Relaxed structures from a DFT study of Fe on B's site in BN (P63/mmc)

They can include metastable forms and reference structures, such as a clean host or a free molecule. Learned potentials proposed many of the starting structures, and made any amorphous part.

A periodic cell (B47FeN48, atomic moments summing to 4.6 μB), relaxed in r2SCAN+rVV10:
96
Lattice="3.7508 -6.4965 6.5286 -7.5016 0 6.5286 -5.001 -8.662 0" pbc="T T T"
N -3.749 -3.583 1.503
B -2.502 -2.887 1.514
N -2.522 -1.46 1.506
B -2.454 -7.231 1.646
N -2.495 -5.774 1.634
B -1.25 -5.052 1.593
B -3.743 -5.015 1.629
N -1.25 -3.609 1.565
B 0.001 -2.888 1.597
N 0.001 -1.449 1.643
B -1.28 -0.748 1.639
B -3.717 -9.418 1.65
N -6.396 -8.017 1.815
N -3.612 -8.02 1.793
N -5.007 -5.614 1.799
Fe -4.995 -7.214 2.696
B -3.748 -12.274 4.898
N -5 -11.552 4.911
N -2.499 -11.55 4.896
B -7.506 -10.108 4.916
B -5.001 -10.114 4.94
B -2.496 -10.111 4.908
N -8.752 -9.384 4.898
N -3.751 -9.387 4.948
N -1.251 -9.384 4.88
B -8.76 -7.942 4.92
B -1.244 -7.942 4.894
N -5.001 -7.219 4.878
N -2.497 -7.216 4.941
N 0.001 -7.218 4.87
B -7.509 -5.77 4.945
B -2.494 -5.771 4.931
B 0.004 -5.775 4.884
N -1.249 -5.053 4.9
N 1.252 -5.053 4.882
B -6.254 -3.602 4.913
B -3.751 -3.604 4.914
B -1.25 -3.61 4.903
N -5.001 -2.887 4.895
N -2.5 -2.887 4.904
B -5.004 -1.442 4.887
N -6.251 -9.387 4.955
B -6.276 -7.953 4.967
B -3.726 -7.954 4.96
N -7.505 -7.216 4.959
B -5.002 -5.748 4.968
N -3.749 -5.051 4.951
N -6.254 -5.05 4.957
N -6.256 -12.272 8.121
B -7.5 -11.553 8.12
B -5.006 -11.548 8.137
N -9.975 -10.139 8.088
N -7.492 -10.112 8.113
N -5.004 -10.102 8.121
N -2.522 -10.068 8.067
B -8.737 -9.393 8.099
B -6.249 -9.385 8.119
B -3.765 -9.365 8.096
B -1.258 -9.37 8.052
N -8.709 -7.949 8.086
N -6.24 -7.942 8.113
N -3.761 -7.926 8.1
N -1.265 -7.932 8.055
B -7.481 -7.217 8.108
B -5.003 -7.21 8.127
B -2.509 -7.212 8.092
B -0.014 -7.219 8.053
N -7.5 -5.775 8.125
N -5.008 -5.772 8.128
N -2.518 -5.774 8.106
N -0.044 -5.777 8.066
B -6.256 -5.05 8.131
B -3.759 -5.055 8.125
B -1.275 -5.051 8.095
N -6.25 -3.613 8.127
N -3.745 -3.619 8.118
B -4.992 -2.906 8.11
B -3.8 -13.723 8.181
N -3.762 -12.266 8.183
B -2.519 -11.504 8.177
B -7.504 -14.436 11.419
N -8.751 -13.715 11.405
N -6.252 -13.714 11.428
B -8.751 -12.274 11.417
B -6.255 -12.271 11.425
N -7.502 -11.548 11.407
N -5.003 -11.548 11.436
B -7.501 -10.106 11.399
B -5.002 -10.104 11.413
N -6.251 -9.383 11.389
N -3.751 -9.382 11.416
B -6.249 -7.94 11.393
B -3.751 -7.938 11.406
N -5 -7.218 11.395
N -2.5 -7.218 11.407
B -4.998 -5.774 11.41

A periodic cell (B47FeN48, charge +2, atomic moments summing to 0.9 μB), relaxed in r2SCAN+rVV10:
96
Lattice="3.7508 -6.4965 6.5286 -7.5016 0 6.5286 -5.001 -8.662 0" pbc="T T T"
N -3.662 -7.995 1.426
B -3.727 -9.44 1.569
B -2.452 -7.205 1.604
N -2.491 -5.773 1.617
B -3.712 -5.025 1.599
B 0.007 -2.903 1.648
N 0.005 -1.45 1.591
B -1.261 -0.77 1.613
B -1.234 -5.049 1.659
N -3.751 -3.601 1.674
N -1.247 -3.609 1.671
B -2.494 -2.893 1.686
N -2.512 -1.453 1.69
B -3.759 -12.265 4.889
N -5 -11.549 4.886
N -2.5 -11.548 4.888
B -7.497 -10.109 4.89
B -5.001 -10.103 4.878
B -2.504 -10.094 4.865
N -8.75 -9.385 4.888
N -6.249 -9.384 4.876
N -3.751 -9.382 4.858
N -1.25 -9.383 4.866
B -8.739 -7.945 4.88
B -6.248 -7.941 4.868
B -3.753 -7.937 4.862
B -1.255 -7.937 4.872
N -7.499 -7.218 4.865
N -5.001 -7.217 4.853
N -2.501 -7.218 4.864
N 0 -7.218 4.877
B -7.498 -5.776 4.871
B -5.002 -5.775 4.868
B -2.503 -5.775 4.879
B -0.012 -5.777 4.883
N -6.253 -5.052 4.864
N -3.751 -5.054 4.873
N -1.251 -5.053 4.884
N 1.25 -5.052 4.903
B -6.249 -3.611 4.875
B -3.748 -3.612 4.886
B -1.253 -3.61 4.892
N -5 -2.889 4.877
N -2.499 -2.888 4.892
B -4.99 -1.452 4.884
Fe -1.262 -13.742 7.175
N -1.251 -12.17 7.915
N -2.586 -14.486 8.022
B -3.798 -13.701 8.14
N -3.754 -12.266 8.123
B -2.538 -11.506 8.086
N -6.251 -12.27 8.191
B -7.501 -11.553 8.188
B -5.014 -11.539 8.172
N -9.983 -10.124 8.175
N -7.494 -10.11 8.183
N -5.002 -10.103 8.177
N -2.507 -10.085 8.176
B -8.734 -9.394 8.178
B -6.249 -9.378 8.18
B -3.763 -9.369 8.185
B -1.253 -9.37 8.195
N -8.737 -7.947 8.186
N -6.247 -7.939 8.188
N -3.755 -7.934 8.197
N -1.257 -7.936 8.214
B -7.486 -7.216 8.189
B -5.002 -7.214 8.19
B -2.509 -7.213 8.203
B -0.011 -7.222 8.217
N -7.499 -5.776 8.193
N -5.004 -5.773 8.202
N -2.505 -5.773 8.212
N -0.016 -5.778 8.215
B -6.249 -5.054 8.191
B -3.754 -5.057 8.194
B -1.265 -5.048 8.204
N -6.248 -3.611 8.188
N -3.746 -3.616 8.203
B -4.992 -2.906 8.188
N -6.248 -13.714 11.428
B -6.242 -12.266 11.411
N -7.5 -11.548 11.415
N -5.001 -11.548 11.4
B -7.502 -10.095 11.393
B -5.002 -10.105 11.398
N -6.252 -9.382 11.393
N -3.751 -9.383 11.405
B -3.751 -7.951 11.415
B -6.26 -7.944 11.401
N -5 -7.219 11.428
N -2.5 -7.22 11.431
B -7.46 -14.46 11.463
B -8.751 -12.225 11.459
B -5.04 -5.796 11.467
N -8.75 -13.714 11.697

A periodic cell (B99FeN100, charge -1, atomic moments summing to 3.7 μB), relaxed in r2SCAN+rVV10:
200
Lattice="12.5026 0 0 6.2513 10.8276 0 0 0 13.0573" pbc="T T T"
N 3.78 0.718 1.545
N 8.717 0.717 1.535
N 11.24 5.078 1.544
N 13.763 5.084 1.516
B 12.5 5.782 1.529
B 15.005 5.783 1.529
N 12.498 7.225 1.532
N 14.997 7.22 1.52
B 11.249 7.941 1.545
B 13.747 7.94 1.527
B 16.245 7.931 1.529
N 8.766 9.363 1.549
N 13.742 9.38 1.532
N 16.228 9.357 1.515
B 10.005 10.103 1.549
B 12.498 10.104 1.545
B 14.991 10.101 1.525
N 6.249 0.719 1.553
B 5.007 1.443 1.561
B 7.49 1.443 1.557
N 5.003 2.889 1.593
N 7.498 2.889 1.6
B 3.743 3.607 1.614
B 6.25 3.609 1.602
B 8.759 3.604 1.63
N 3.752 5.056 1.575
N 6.25 5.053 1.613
N 8.748 5.054 1.602
B 4.999 5.775 1.588
B 7.5 5.775 1.602
B 9.997 5.78 1.561
N 4.998 7.216 1.575
N 7.499 7.216 1.594
N 10.001 7.219 1.553
B 6.248 7.949 1.612
B 8.754 7.935 1.562
N 11.255 9.38 1.55
B 2.521 1.426 1.698
B 9.975 1.42 1.713
N 2.506 2.893 1.694
N 9.998 2.887 1.71
B 11.265 3.633 1.72
B 13.747 3.644 1.708
N 6.246 9.38 1.686
B 7.524 10.107 1.694
B 17.467 10.091 1.697
N 11.114 0.638 1.92
N 1.368 0.661 1.872
N 12.512 3.038 1.933
Fe 12.49 1.425 2.913
B 1.258 0.714 4.949
B 3.751 0.723 4.909
B 6.251 0.722 4.888
N 5.002 1.444 4.897
N 7.5 1.444 4.919
B 5.002 2.887 4.9
B 7.501 2.888 4.915
N 3.754 3.61 4.921
N 6.252 3.609 4.899
N 8.749 3.61 4.943
B 3.752 5.053 4.897
B 6.252 5.052 4.893
B 8.752 5.053 4.907
B 11.251 5.054 4.923
B 13.755 5.053 4.915
N 5.002 5.774 4.895
N 7.502 5.774 4.897
N 10.001 5.775 4.902
N 12.503 5.774 4.898
N 15.005 5.775 4.893
B 5.002 7.216 4.908
B 7.502 7.217 4.903
B 10.002 7.218 4.881
B 12.503 7.217 4.87
B 15.003 7.217 4.882
N 6.251 7.936 4.935
N 8.752 7.938 4.899
N 11.253 7.94 4.871
N 13.753 7.94 4.873
N 16.253 7.938 4.91
B 8.752 9.381 4.912
B 11.251 9.384 4.87
B 13.753 9.383 4.884
N 10.002 10.105 4.893
N 12.503 10.105 4.878
N 15.003 10.105 4.934
B 8.748 0.721 4.962
N 2.506 1.446 4.962
N 9.994 1.445 5.047
B 2.505 2.889 4.95
B 9.998 2.891 4.994
B 12.5 2.902 4.983
N 11.245 3.614 4.996
N 13.758 3.613 4.98
B 6.253 9.377 4.982
B 16.252 9.38 4.956
N 7.501 10.096 4.974
N 17.501 10.098 5.04
B 11.232 0.71 5.062
N 12.498 1.443 5.052
N 1.25 0.722 8.191
N 3.751 0.721 8.169
N 6.251 0.722 8.163
N 8.752 0.722 8.184
N 11.252 0.722 8.199
B 2.5 1.443 8.18
B 5.001 1.443 8.166
B 7.501 1.443 8.174
B 10.002 1.444 8.195
B 12.503 1.444 8.201
N 2.501 2.887 8.178
N 5.001 2.887 8.165
N 7.502 2.887 8.173
N 10.002 2.887 8.192
N 12.503 2.887 8.193
B 3.75 3.609 8.168
B 6.251 3.609 8.166
B 8.752 3.609 8.179
B 11.252 3.609 8.188
B 13.753 3.609 8.181
N 3.751 5.053 8.162
N 6.251 5.053 8.162
N 8.752 5.053 8.17
N 11.252 5.053 8.174
N 13.753 5.053 8.168
B 5.001 5.774 8.162
B 7.502 5.774 8.166
B 10.002 5.774 8.168
B 12.503 5.774 8.166
B 15.003 5.774 8.162
N 5.001 7.218 8.166
N 7.502 7.218 8.167
N 10.002 7.218 8.159
N 12.503 7.218 8.154
N 15.003 7.218 8.158
B 6.251 7.94 8.174
B 8.752 7.94 8.166
B 11.252 7.94 8.156
B 13.753 7.94 8.157
B 16.253 7.94 8.168
N 6.251 9.383 8.187
N 8.752 9.384 8.171
N 11.252 9.384 8.155
N 13.753 9.384 8.159
N 16.253 9.383 8.18
B 7.502 10.106 8.185
B 10.002 10.105 8.165
B 12.502 10.105 8.159
B 15.003 10.105 8.176
B 17.504 10.105 8.191
B 3.75 0.722 11.43
B 6.252 0.722 11.409
B 8.754 0.722 11.429
N 2.501 1.443 11.444
N 5.002 1.444 11.411
N 7.502 1.444 11.412
N 10.003 1.443 11.447
B 2.5 2.886 11.445
B 5.001 2.887 11.421
B 7.503 2.887 11.425
N 3.751 3.609 11.421
N 6.252 3.609 11.416
N 8.752 3.609 11.431
N 11.253 3.608 11.447
N 13.753 3.608 11.441
B 3.751 5.052 11.415
B 6.252 5.052 11.419
B 8.753 5.052 11.426
B 11.253 5.051 11.43
B 13.753 5.051 11.424
N 5.002 5.774 11.409
N 7.502 5.774 11.416
N 10.002 5.774 11.413
N 12.503 5.774 11.405
N 15.004 5.774 11.401
B 5.002 7.218 11.415
B 7.502 7.218 11.422
B 10.002 7.218 11.409
B 12.503 7.217 11.397
B 15.004 7.218 11.398
N 6.252 7.94 11.421
N 8.752 7.94 11.411
N 11.252 7.94 11.392
N 13.753 7.94 11.386
N 16.254 7.94 11.401
B 6.252 9.385 11.445
B 8.751 9.385 11.43
B 11.252 9.384 11.401
B 13.754 9.384 11.397
B 16.255 9.384 11.423
N 7.502 10.105 11.444
N 10.002 10.105 11.411
N 12.503 10.106 11.393
N 15.004 10.105 11.405
N 17.504 10.106 11.44
B 1.249 0.723 11.467
B 11.255 0.723 11.465
N 12.503 1.443 11.46
B 10.004 2.886 11.452
B 12.503 2.885 11.466

A periodic cell (B99FeN100, charge +1, atomic moments summing to 1.8 μB), relaxed in r2SCAN+rVV10:
200
Lattice="12.5026 0 0 6.2513 10.8276 0 0 0 13.0573" pbc="T T T"
N 3.758 0.719 1.584
N 6.248 0.722 1.587
N 8.735 0.72 1.565
B 5.005 1.448 1.587
B 7.49 1.448 1.583
B 2.525 1.453 1.642
B 9.969 1.454 1.613
N 2.503 2.892 1.626
N 5 2.889 1.603
N 7.495 2.89 1.607
N 9.993 2.895 1.644
B 3.756 3.615 1.602
B 6.247 3.612 1.609
B 8.738 3.617 1.615
B 13.773 3.632 1.645
N 3.75 5.054 1.599
N 6.247 5.053 1.621
N 8.745 5.056 1.612
N 11.243 5.07 1.588
N 13.753 5.065 1.578
B 5 5.773 1.606
B 7.495 5.773 1.614
B 9.991 5.782 1.591
B 12.499 5.786 1.584
B 15.007 5.78 1.581
N 4.998 7.215 1.603
N 7.499 7.215 1.613
N 10 7.219 1.591
N 12.5 7.222 1.589
N 14.999 7.218 1.58
B 6.249 7.927 1.618
B 8.751 7.929 1.594
B 11.249 7.941 1.589
B 13.75 7.942 1.582
B 16.249 7.93 1.578
N 8.76 9.37 1.595
N 11.252 9.384 1.593
N 13.748 9.384 1.583
N 16.241 9.372 1.565
B 10.006 10.101 1.59
B 12.5 10.106 1.585
B 14.994 10.102 1.567
B 17.492 10.073 1.624
N 11.171 0.676 1.699
B 11.224 3.64 1.665
N 6.25 9.375 1.655
B 7.513 10.069 1.675
N 1.329 0.67 1.817
N 12.497 2.985 1.828
Fe 12.469 1.427 2.646
N 12.505 1.446 4.789
B 1.279 0.708 4.935
B 3.76 0.719 4.928
B 6.252 0.72 4.898
B 8.743 0.719 4.914
B 11.227 0.708 4.924
N 2.504 1.444 4.947
N 5.003 1.444 4.906
N 7.501 1.444 4.9
N 10.001 1.444 4.928
B 2.507 2.892 4.944
B 5.003 2.888 4.908
B 7.5 2.888 4.905
B 9.996 2.892 4.935
B 12.504 2.921 4.939
N 3.75 3.61 4.915
N 6.252 3.609 4.897
N 8.753 3.609 4.912
N 11.252 3.612 4.945
N 13.755 3.613 4.949
B 3.752 5.055 4.907
B 6.252 5.053 4.9
B 8.751 5.055 4.909
B 11.252 5.064 4.927
B 13.755 5.064 4.928
N 5.001 5.776 4.897
N 7.502 5.776 4.9
N 10.002 5.776 4.907
N 12.503 5.777 4.911
N 15.003 5.777 4.905
B 5 7.218 4.906
B 7.503 7.218 4.91
B 10.004 7.22 4.903
B 12.503 7.222 4.895
B 15.002 7.22 4.897
N 6.252 7.942 4.914
N 8.753 7.94 4.909
N 11.253 7.941 4.891
N 13.753 7.941 4.886
N 16.253 7.941 4.9
B 6.252 9.377 4.936
B 8.76 9.379 4.928
B 11.255 9.383 4.896
B 13.75 9.383 4.891
B 16.246 9.379 4.915
N 7.504 10.105 4.944
N 10.004 10.106 4.913
N 12.503 10.106 4.888
N 15.002 10.106 4.9
N 17.503 10.105 4.929
N 1.25 0.722 8.155
N 3.751 0.722 8.16
N 6.252 0.722 8.156
N 8.752 0.722 8.156
N 11.253 0.722 8.152
B 2.502 1.444 8.164
B 5.002 1.444 8.162
B 7.501 1.444 8.16
B 10.001 1.444 8.161
B 12.503 1.444 8.164
N 2.501 2.887 8.161
N 5.001 2.888 8.159
N 7.502 2.888 8.158
N 10.002 2.887 8.159
N 12.503 2.887 8.153
B 3.752 3.61 8.163
B 6.251 3.609 8.161
B 8.751 3.61 8.162
B 11.252 3.61 8.162
B 13.754 3.61 8.163
N 3.751 5.053 8.158
N 6.252 5.053 8.157
N 8.752 5.053 8.159
N 11.252 5.053 8.158
N 13.753 5.053 8.158
B 5.001 5.774 8.16
B 7.501 5.774 8.161
B 10.002 5.775 8.161
B 12.503 5.775 8.16
B 15.004 5.775 8.16
N 5.001 7.218 8.157
N 7.502 7.218 8.159
N 10.002 7.218 8.158
N 12.503 7.218 8.154
N 15.003 7.218 8.155
B 6.251 7.939 8.162
B 8.752 7.939 8.162
B 11.252 7.94 8.158
B 13.753 7.94 8.156
B 16.253 7.939 8.159
N 6.252 9.384 8.159
N 8.752 9.384 8.16
N 11.252 9.384 8.155
N 13.753 9.384 8.153
N 16.254 9.384 8.155
B 7.502 10.104 8.163
B 10.002 10.105 8.162
B 12.503 10.106 8.157
B 15.003 10.105 8.158
B 17.503 10.104 8.161
B 1.249 0.721 11.44
B 3.751 0.721 11.423
B 6.251 0.72 11.411
B 8.752 0.721 11.418
B 11.253 0.721 11.437
N 2.5 1.442 11.44
N 5.001 1.442 11.418
N 7.501 1.442 11.416
N 10.002 1.442 11.434
N 12.502 1.442 11.441
B 2.501 2.886 11.431
B 5.001 2.886 11.417
B 7.501 2.886 11.416
B 10.002 2.886 11.43
B 12.502 2.885 11.44
N 3.75 3.608 11.424
N 6.251 3.608 11.418
N 8.752 3.608 11.425
N 11.252 3.608 11.44
N 13.752 3.608 11.439
B 3.751 5.052 11.416
B 6.251 5.051 11.416
B 8.752 5.052 11.419
B 11.252 5.052 11.424
B 13.753 5.052 11.421
N 5.001 5.773 11.417
N 7.501 5.773 11.421
N 10.002 5.773 11.421
N 12.502 5.773 11.42
N 15.003 5.773 11.415
B 5.001 7.217 11.416
B 7.501 7.217 11.42
B 10.002 7.217 11.414
B 12.502 7.217 11.409
B 15.003 7.217 11.408
N 6.251 7.939 11.426
N 8.752 7.939 11.421
N 11.252 7.939 11.412
N 13.753 7.939 11.407
N 16.253 7.939 11.414
B 6.251 9.383 11.43
B 8.752 9.383 11.425
B 11.252 9.383 11.41
B 13.753 9.383 11.406
B 16.253 9.383 11.417
N 7.501 10.105 11.44
N 10.002 10.104 11.422
N 12.502 10.104 11.409
N 15.003 10.104 11.413
N 17.504 10.104 11.434

A periodic cell (B99FeN100, charge -2, atomic moments summing to 2.9 μB), relaxed in r2SCAN+rVV10:
200
Lattice="12.5026 0 0 6.2513 10.8276 0 0 0 13.0573" pbc="T T T"
N 3.775 0.718 1.539
N 6.251 0.719 1.524
N 8.726 0.718 1.528
B 5.004 1.44 1.547
B 7.497 1.441 1.542
N 11.242 5.076 1.532
N 13.76 5.077 1.521
B 10.001 5.779 1.544
B 12.501 5.779 1.519
B 15.001 5.779 1.528
N 10.003 7.219 1.523
N 12.501 7.225 1.504
N 15 7.22 1.504
B 8.755 7.938 1.547
B 11.252 7.941 1.517
B 13.75 7.941 1.506
B 16.248 7.938 1.527
N 8.766 9.364 1.54
N 11.257 9.38 1.517
N 13.746 9.381 1.503
N 16.237 9.364 1.519
B 10.005 10.103 1.535
B 12.501 10.104 1.517
B 14.998 10.104 1.516
N 5.001 2.887 1.588
N 7.499 2.888 1.591
B 3.736 3.601 1.632
B 6.25 3.607 1.597
B 8.764 3.601 1.641
N 3.75 5.053 1.577
N 6.25 5.053 1.608
N 8.75 5.053 1.591
B 4.998 5.776 1.589
B 7.502 5.776 1.597
N 5 7.217 1.578
N 7.501 7.217 1.588
B 6.25 7.956 1.634
N 2.501 2.889 1.748
B 2.51 1.416 1.772
B 9.988 1.415 1.781
N 9.999 2.888 1.76
B 11.27 3.634 1.782
B 13.733 3.635 1.774
N 6.249 9.381 1.752
B 7.529 10.11 1.775
B 17.471 10.109 1.776
N 1.378 0.648 2.026
N 12.502 3.045 2.048
N 11.114 0.642 2.051
Fe 12.505 1.442 3.113
B 1.24 0.728 4.917
B 3.745 0.728 4.904
B 6.252 0.724 4.87
B 8.758 0.727 4.91
B 11.263 0.727 4.927
N 5.004 1.445 4.891
N 7.5 1.445 4.894
B 5.003 2.888 4.899
B 7.501 2.888 4.902
B 12.504 2.875 4.923
N 3.759 3.613 4.93
N 6.252 3.61 4.896
N 8.745 3.613 4.935
B 11.25 5.044 4.906
B 13.756 5.044 4.904
B 3.753 5.053 4.896
B 6.252 5.052 4.891
B 8.751 5.052 4.902
N 5.003 5.773 4.894
N 7.5 5.773 4.897
N 10 5.775 4.893
N 12.503 5.773 4.883
N 15.007 5.775 4.887
B 5.002 7.216 4.898
B 7.502 7.216 4.9
B 10.001 7.217 4.87
B 12.503 7.213 4.852
B 15.005 7.216 4.865
N 6.252 7.931 4.932
N 8.752 7.936 4.893
N 11.252 7.939 4.854
N 13.754 7.939 4.852
N 16.254 7.936 4.889
B 8.744 9.385 4.906
B 11.249 9.386 4.854
B 13.757 9.386 4.854
B 16.262 9.385 4.907
N 10.002 10.106 4.884
N 12.503 10.105 4.855
N 15.004 10.105 4.886
N 2.513 1.451 4.969
N 9.991 1.45 4.976
B 2.506 2.89 4.955
B 9.998 2.889 4.96
N 11.24 3.615 4.974
N 13.766 3.615 4.972
B 6.252 9.378 4.958
N 7.501 10.09 4.97
N 17.504 10.091 4.976
N 12.503 1.443 5.196
N 6.252 0.721 8.148
B 5.001 5.775 8.15
B 12.503 5.774 8.149
B 15.002 5.774 8.148
N 10.003 7.218 8.147
N 12.503 7.218 8.141
N 15.003 7.218 8.144
B 11.253 7.94 8.14
B 13.753 7.94 8.139
B 16.253 7.941 8.148
N 11.253 9.383 8.143
N 13.753 9.383 8.142
B 12.503 10.105 8.141
N 1.251 0.721 8.182
N 3.752 0.721 8.16
N 8.752 0.721 8.161
N 11.252 0.721 8.183
B 2.499 1.443 8.164
B 5 1.442 8.152
B 7.502 1.442 8.152
B 10.004 1.443 8.165
B 12.503 1.443 8.174
N 2.501 2.887 8.168
N 5.001 2.887 8.156
N 7.502 2.887 8.157
N 10.002 2.887 8.171
N 12.503 2.888 8.182
B 3.75 3.608 8.155
B 6.252 3.608 8.152
B 8.753 3.608 8.158
B 11.254 3.608 8.165
B 13.752 3.608 8.163
N 3.751 5.053 8.153
N 6.252 5.053 8.153
N 8.752 5.053 8.156
N 11.253 5.053 8.159
N 13.753 5.053 8.157
B 7.502 5.775 8.152
B 10.003 5.774 8.151
N 5.001 7.218 8.153
N 7.502 7.218 8.155
B 6.252 7.941 8.155
B 8.752 7.941 8.151
N 6.252 9.384 8.168
N 8.753 9.383 8.159
N 16.253 9.383 8.158
B 7.502 10.107 8.164
B 10.002 10.105 8.151
B 15.004 10.105 8.15
B 17.504 10.107 8.163
B 3.749 0.722 11.43
B 6.252 0.722 11.403
B 8.755 0.722 11.43
N 2.501 1.443 11.45
N 5.002 1.443 11.407
N 7.502 1.444 11.407
B 5.001 2.887 11.421
B 7.503 2.887 11.424
N 3.751 3.608 11.424
N 6.252 3.609 11.412
N 8.753 3.608 11.43
N 13.753 3.608 11.448
B 11.253 5.05 11.43
B 13.753 5.05 11.426
B 3.751 5.051 11.417
B 6.252 5.052 11.417
B 8.753 5.051 11.423
N 5.002 5.774 11.407
N 7.502 5.774 11.411
N 10.002 5.774 11.406
N 12.503 5.774 11.402
N 15.004 5.773 11.399
B 5.002 7.218 11.416
B 7.502 7.218 11.42
B 10.002 7.217 11.401
B 12.503 7.216 11.389
B 15.005 7.217 11.395
N 6.252 7.939 11.422
N 8.752 7.939 11.405
N 11.252 7.939 11.38
N 13.754 7.939 11.377
N 16.255 7.939 11.399
B 8.751 9.384 11.429
B 11.252 9.384 11.392
B 13.755 9.384 11.39
B 16.256 9.384 11.425
N 7.502 10.105 11.448
N 10.002 10.105 11.405
N 12.503 10.105 11.382
N 15.004 10.105 11.402
N 17.505 10.105 11.447
B 1.249 0.722 11.476
B 11.255 0.722 11.476
N 10.003 1.443 11.452
N 12.503 1.443 11.475
B 2.499 2.886 11.453
B 10.005 2.886 11.457
B 12.503 2.885 11.477
N 11.253 3.608 11.452
B 6.252 9.385 11.452

A periodic cell (B99FeN100, atomic moments summing to 4.5 μB), relaxed in r2SCAN+rVV10:
200
Lattice="12.5026 0 0 6.2513 10.8276 0 0 0 13.0573" pbc="T T T"
N 13.762 5.086 1.548
N 16.229 9.358 1.548
N 3.782 0.718 1.56
N 6.248 0.721 1.577
N 8.714 0.718 1.553
B 5.011 1.446 1.576
B 7.485 1.447 1.573
N 2.503 2.892 1.649
N 5.001 2.891 1.604
N 7.494 2.891 1.605
B 3.749 3.611 1.61
B 6.248 3.612 1.611
B 8.747 3.611 1.616
N 3.751 5.056 1.598
N 6.248 5.054 1.625
N 8.744 5.056 1.605
N 11.235 5.086 1.555
B 4.999 5.775 1.607
B 7.496 5.775 1.611
B 9.99 5.787 1.574
B 12.499 5.788 1.557
B 15.008 5.786 1.566
N 4.998 7.215 1.599
N 7.498 7.215 1.604
N 10 7.221 1.577
N 12.499 7.227 1.572
N 14.998 7.221 1.567
B 6.248 7.94 1.612
B 8.754 7.929 1.577
B 11.25 7.942 1.575
B 13.748 7.942 1.568
B 16.245 7.929 1.566
N 8.77 9.357 1.562
N 11.255 9.381 1.579
N 13.743 9.381 1.571
B 10.01 10.1 1.566
B 12.499 10.106 1.574
B 14.988 10.101 1.556
B 2.536 1.433 1.652
B 9.959 1.433 1.66
N 9.993 2.892 1.658
B 11.239 3.65 1.659
B 13.759 3.65 1.652
N 6.248 9.379 1.653
B 7.528 10.079 1.655
B 17.47 10.078 1.656
N 1.374 0.65 1.799
N 11.119 0.647 1.82
N 12.499 3.038 1.812
Fe 12.504 1.444 2.715
B 3.757 0.72 4.939
B 6.251 0.721 4.901
B 8.745 0.72 4.942
N 5.001 1.443 4.913
N 7.5 1.443 4.915
N 12.502 1.444 4.902
B 5.002 2.887 4.913
B 7.5 2.887 4.915
N 3.751 3.61 4.93
N 6.251 3.609 4.904
N 8.751 3.61 4.933
B 3.751 5.054 4.912
B 6.251 5.053 4.901
B 8.751 5.054 4.915
B 11.251 5.06 4.94
B 13.754 5.06 4.938
N 5.001 5.775 4.903
N 7.501 5.775 4.904
N 10.002 5.776 4.915
N 12.502 5.776 4.92
N 15.003 5.776 4.911
B 5 7.217 4.912
B 7.502 7.217 4.914
B 10.003 7.219 4.901
B 12.502 7.22 4.893
B 15.002 7.219 4.899
N 6.251 7.939 4.931
N 8.752 7.94 4.914
N 11.252 7.94 4.891
N 13.752 7.94 4.889
N 16.252 7.94 4.912
B 8.757 9.38 4.94
B 11.254 9.383 4.895
B 13.751 9.383 4.894
B 16.248 9.38 4.94
N 10.002 10.105 4.921
N 12.502 10.105 4.891
N 15.002 10.105 4.922
B 1.273 0.709 4.988
B 11.229 0.709 4.99
N 2.504 1.444 4.987
N 9.998 1.444 4.991
B 2.506 2.891 4.969
B 9.996 2.891 4.972
B 12.502 2.914 4.989
N 11.25 3.612 4.989
N 13.755 3.612 4.988
B 6.251 9.377 4.97
N 7.502 10.102 4.987
N 17.502 10.102 4.99
N 1.25 0.722 8.18
N 3.751 0.722 8.174
N 6.251 0.722 8.167
N 8.752 0.722 8.175
N 11.253 0.722 8.18
B 2.501 1.444 8.183
B 5.001 1.444 8.173
B 7.501 1.444 8.173
B 10.001 1.444 8.184
B 12.502 1.444 8.191
N 2.501 2.887 8.181
N 5.001 2.887 8.171
N 7.502 2.887 8.172
N 10.002 2.887 8.182
N 12.503 2.887 8.18
B 3.751 3.609 8.176
B 6.251 3.609 8.171
B 8.751 3.609 8.178
B 11.252 3.61 8.184
B 13.754 3.61 8.183
N 3.751 5.053 8.169
N 6.251 5.053 8.167
N 8.752 5.053 8.171
N 11.252 5.053 8.175
N 13.753 5.053 8.173
B 5.001 5.774 8.169
B 7.501 5.774 8.171
B 10.002 5.775 8.173
B 12.502 5.775 8.173
B 15.003 5.775 8.171
N 5.001 7.218 8.169
N 7.502 7.218 8.17
N 10.002 7.218 8.167
N 12.503 7.218 8.163
N 15.003 7.218 8.165
B 6.251 7.939 8.176
B 8.752 7.94 8.172
B 11.252 7.94 8.166
B 13.753 7.94 8.165
B 16.253 7.94 8.171
N 6.251 9.384 8.18
N 8.752 9.384 8.174
N 11.252 9.384 8.163
N 13.753 9.384 8.162
N 16.253 9.384 8.173
B 7.502 10.104 8.183
B 10.002 10.105 8.173
B 12.502 10.105 8.166
B 15.003 10.105 8.173
B 17.503 10.105 8.183
B 3.75 0.722 11.429
B 6.252 0.722 11.415
B 8.753 0.722 11.428
N 2.5 1.443 11.441
N 5.001 1.443 11.418
N 7.502 1.443 11.418
N 10.003 1.443 11.441
N 12.503 1.443 11.445
B 2.5 2.886 11.44
B 5.001 2.887 11.424
B 7.502 2.887 11.425
B 10.003 2.886 11.441
N 3.751 3.608 11.427
N 6.252 3.609 11.421
N 8.752 3.608 11.429
N 11.253 3.608 11.441
N 13.753 3.608 11.439
B 3.751 5.052 11.422
B 6.252 5.052 11.423
B 8.752 5.052 11.425
B 11.253 5.051 11.428
B 13.753 5.051 11.426
N 5.001 5.774 11.419
N 7.502 5.774 11.422
N 10.002 5.774 11.418
N 12.503 5.774 11.415
N 15.004 5.774 11.414
B 5.002 7.218 11.422
B 7.502 7.218 11.425
B 10.002 7.218 11.415
B 12.503 7.217 11.409
B 15.004 7.218 11.411
N 6.252 7.94 11.428
N 8.752 7.939 11.419
N 11.252 7.94 11.407
N 13.753 7.939 11.404
N 16.254 7.939 11.414
B 6.252 9.384 11.44
B 8.751 9.384 11.429
B 11.252 9.384 11.411
B 13.753 9.383 11.409
B 16.255 9.384 11.426
N 7.502 10.105 11.441
N 10.002 10.105 11.418
N 12.503 10.105 11.407
N 15.003 10.105 11.415
N 17.504 10.105 11.439
B 1.249 0.722 11.452
B 11.254 0.722 11.45
B 12.503 2.885 11.451
